Relaxed structures: GaAl2BP4

In GaAl2BP4, one Al atom in 8 was replaced by Si, Zn or Pb. All runs used one cell of 32 atoms, in which the atoms and the lattice relaxed.

GaAl2BP4 (Amm2), relaxed in r2SCAN+rVV10:
{"group": "Amm2", "cell": {"a": 3.686, "b": 7.399, "c": 10.599}, "sites": [["Al", "4d", 0, 0.2497, 0.7506], ["B", "2b", 0.5, 0, 0.9979], ["Ga", "2b", 0.5, 0, 0.4975], ["P", "2a", 0, 0, 0.1068], ["P", "2a", 0, 0, 0.624], ["P", "4e", 0.5, 0.2257, 0.8862]]}

Si substituting for Al in GaAl2BP4 (Amm2), 1 in 8, relaxed in r2SCAN:
32
Lattice="0 7.3918 0.0016 7.3822 -3.6971 -5.2787 -7.3822 -3.6971 -5.2787" pbc="T T T"
P 0 0.047 -9.385
P 0 -3.727 -9.194
Si 0 -5.53 -7.901
Al -3.694 -1.832 -7.912
Al 0 -1.825 -7.873
Al 3.694 -1.832 -7.912
P -5.531 -2.027 -6.479
P -1.848 -2.036 -6.488
P 1.848 -2.036 -6.488
P 5.531 -2.027 -6.479
P -1.806 2.015 -6.534
P 1.806 2.015 -6.534
P -5.538 2.026 -6.443
P 5.538 2.026 -6.443
B -5.477 -3.674 -5.295
B -1.801 -3.696 -5.324
B 1.801 -3.696 -5.324
B 5.477 -3.674 -5.295
Ga -5.522 -0.021 -5.287
Ga -1.823 -0.017 -5.315
Ga 1.823 -0.017 -5.315
Ga 5.522 -0.021 -5.287
P -3.663 3.686 -4.18
P 0 3.694 -4.166
P 3.663 3.686 -4.18
P -3.666 0.008 -3.963
P 3.666 0.008 -3.963
P 0 -0.001 -3.95
Al -3.665 5.524 -2.651
Al 3.665 5.524 -2.651
Al 0 1.86 -2.623
Al 0 5.53 -2.616

Si substituting for Al in GaAl2BP4 (Amm2), 1 in 8, relaxed in PBEsol:
32
Lattice="0 7.3743 -0.0016 7.337 -3.6859 -5.2648 -7.337 -3.6859 -5.2648" pbc="T T T"
P 0 0.053 -9.378
P 0 -3.708 -9.172
Si 0 -5.509 -7.882
Al -3.675 -1.816 -7.893
Al 0 -1.81 -7.853
Al 3.675 -1.816 -7.893
P -5.5 -2.03 -6.453
P -1.84 -2.041 -6.465
P 1.84 -2.041 -6.465
P 5.5 -2.03 -6.453
P -1.801 2.02 -6.514
P 1.801 2.02 -6.514
P -5.509 2.035 -6.415
P 5.509 2.035 -6.415
B -5.459 -3.661 -5.27
B -1.794 -3.691 -5.309
B 1.794 -3.691 -5.309
B 5.459 -3.661 -5.27
Ga -5.488 -0.018 -5.28
Ga -1.811 -0.016 -5.313
Ga 1.811 -0.016 -5.313
Ga 5.488 -0.018 -5.28
P -3.637 3.678 -4.187
P 0 3.685 -4.178
P 3.637 3.678 -4.187
P -3.641 0.01 -3.952
P 3.641 0.01 -3.952
P 0 0 -3.938
Al 0 1.865 -2.62
Al -3.633 5.508 -2.647
Al 0 5.51 -2.615
Al 3.633 5.508 -2.647

Zn substituting for Al in GaAl2BP4 (Amm2), 1 in 8, relaxed in r2SCAN:
32
Lattice="0 7.3815 0.0096 7.3447 -3.6976 -5.3389 -7.3447 -3.6976 -5.3389" pbc="T T T"
P 0 -0.009 -9.557
P 0 -3.731 -9.33
Al -3.666 -1.853 -7.998
Al 0 -1.858 -8.006
Al 3.666 -1.853 -7.998
Al -3.64 1.832 -7.987
Zn 0 1.782 -7.983
Al 3.64 1.832 -7.987
P -5.508 -2.032 -6.551
P 5.508 -2.032 -6.551
P -5.502 2.013 -6.555
P 5.502 2.013 -6.555
P -1.834 -2.022 -6.543
P 1.834 -2.022 -6.543
P -1.818 2.035 -6.535
P 1.818 2.035 -6.535
B -5.532 -3.708 -5.365
B -1.846 -3.701 -5.363
B 1.846 -3.701 -5.363
B 5.532 -3.708 -5.365
Ga -5.526 -0.007 -5.356
Ga -1.842 0.015 -5.366
Ga 1.842 0.015 -5.366
Ga 5.526 -0.007 -5.356
P -3.691 3.689 -4.191
P 0 3.688 -4.195
P 3.691 3.689 -4.191
P -3.681 -0.004 -4.004
P 0 -0.001 -4.009
P 3.681 -0.004 -4.004
Al 0 1.845 -2.659
Al 0 5.527 -2.66

Zn substituting for Al in GaAl2BP4 (Amm2), 1 in 8, relaxed in PBEsol:
32
Lattice="0 7.358 0.0089 7.2971 -3.6853 -5.3298 -7.2971 -3.6853 -5.3298" pbc="T T T"
P 0 -0.001 -9.549
P 0 -3.729 -9.304
Al -3.642 -1.841 -7.986
Al 0 -1.844 -7.999
Al 3.642 -1.841 -7.986
Al -3.615 1.82 -7.974
Zn 0 1.766 -7.973
Al 3.615 1.82 -7.974
P -5.472 -2.034 -6.53
P -1.82 -2.026 -6.525
P 1.82 -2.026 -6.525
P 5.472 -2.034 -6.53
P -5.466 2.019 -6.534
P -1.797 2.037 -6.522
P 1.797 2.037 -6.522
P 5.466 2.019 -6.534
Ga -5.494 -0.004 -5.354
Ga -1.832 0.016 -5.368
Ga 1.832 0.016 -5.368
Ga 5.494 -0.004 -5.354
B -5.493 -3.694 -5.348
B -1.833 -3.689 -5.347
B 1.833 -3.689 -5.347
B 5.493 -3.694 -5.348
P -3.664 3.678 -4.201
P 0 3.677 -4.205
P 3.664 3.678 -4.201
P -3.657 -0.005 -3.997
P 0 -0.001 -4.004
P 3.657 -0.005 -3.997
Al 0 1.845 -2.655
Al 0 5.505 -2.656

Pb substituting for Al in GaAl2BP4 (Amm2), 1 in 8, relaxed in r2SCAN:
32
Lattice="0 7.4242 0.0719 7.4288 -3.7636 -5.4237 -7.4288 -3.7636 -5.4237" pbc="T T T"
P 0 -0.36 -9.888
P 0 -3.794 -9.509
Al 0 -1.986 -8.094
Al -3.707 -1.921 -8.096
Al 3.707 -1.921 -8.096
Al -3.692 1.777 -8.052
Al 3.692 1.777 -8.052
Pb 0 1.539 -7.971
P -5.576 -2.105 -6.667
P 5.576 -2.105 -6.667
P -5.56 1.932 -6.654
P 5.56 1.932 -6.654
P -1.865 -2.021 -6.624
P 1.865 -2.021 -6.624
P -2.026 2.076 -6.425
P 2.026 2.076 -6.425
B -5.596 -3.823 -5.549
B 5.596 -3.823 -5.549
B -1.9 -3.672 -5.402
B 1.9 -3.672 -5.402
Ga -5.569 -0.084 -5.431
Ga 5.569 -0.084 -5.431
Ga -1.889 -0.016 -5.346
Ga 1.889 -0.016 -5.346
P -3.766 3.702 -4.193
P 0 3.72 -4.193
P 3.766 3.702 -4.193
P -3.759 -0.026 -4.024
P 0 -0.005 -4.046
P 3.759 -0.026 -4.024
Al 0 -1.878 -2.717
Al 0 1.852 -2.687

Pb substituting for Al in GaAl2BP4 (Amm2), 1 in 8, relaxed in PBEsol:
32
Lattice="0 7.3921 0.0713 7.3835 -3.747 -5.414 -7.3835 -3.747 -5.414" pbc="T T T"
P 0 -0.366 -9.886
P 0 -3.786 -9.482
Al 0 -1.969 -8.073
Al -3.685 -1.905 -8.084
Al 3.685 -1.905 -8.084
Pb 0 1.513 -7.953
Al -3.668 1.755 -8.042
Al 3.668 1.755 -8.042
P -5.541 -2.101 -6.648
P 5.541 -2.101 -6.648
P -1.854 -2.017 -6.605
P 1.854 -2.017 -6.605
P -5.524 1.935 -6.63
P 5.524 1.935 -6.63
P -2.014 2.076 -6.411
P 2.014 2.076 -6.411
B -5.546 -3.801 -5.534
B 5.546 -3.801 -5.534
B -1.88 -3.65 -5.388
B 1.88 -3.65 -5.388
Ga -5.536 -0.083 -5.424
Ga 5.536 -0.083 -5.424
Ga -1.876 -0.015 -5.342
Ga 1.876 -0.015 -5.342
P -3.738 3.683 -4.213
P 0 3.709 -4.205
P 3.738 3.683 -4.213
P -3.736 -0.028 -4.014
P 0 -0.003 -4.035
P 3.736 -0.028 -4.014
Al 0 1.854 -2.683
Al 0 5.518 -2.635

Pb substituting for Al in GaAl2BP4 (Amm2), 1 in 8, relaxed in r2SCAN+rVV10:
32
Lattice="0 7.4061 0.0727 7.4068 -3.7551 -5.4156 -7.4068 -3.7551 -5.4156" pbc="T T T"
P 0 -0.363 -9.875
P 0 -3.793 -9.491
Al 0 -1.982 -8.081
Al -3.695 -1.915 -8.085
Al 3.695 -1.915 -8.085
Pb 0 1.525 -7.956
Al -3.679 1.768 -8.04
Al 3.679 1.768 -8.04
P -5.559 -2.101 -6.656
P 5.559 -2.101 -6.656
P -1.859 -2.015 -6.614
P 1.859 -2.015 -6.614
P -5.542 1.925 -6.641
P 5.542 1.925 -6.641
P -2.018 2.073 -6.414
P 2.018 2.073 -6.414
B -5.575 -3.814 -5.54
B 5.575 -3.814 -5.54
B -1.892 -3.661 -5.392
B 1.892 -3.661 -5.392
Ga -5.553 -0.086 -5.423
Ga 5.553 -0.086 -5.423
Ga -1.883 -0.016 -5.34
Ga 1.883 -0.016 -5.34
P -3.756 3.693 -4.189
P 0 3.713 -4.188
P 3.756 3.693 -4.189
P -3.747 -0.027 -4.017
P 0 -0.005 -4.039
P 3.747 -0.027 -4.017
Al 0 -1.875 -2.712
Al 0 1.85 -2.683
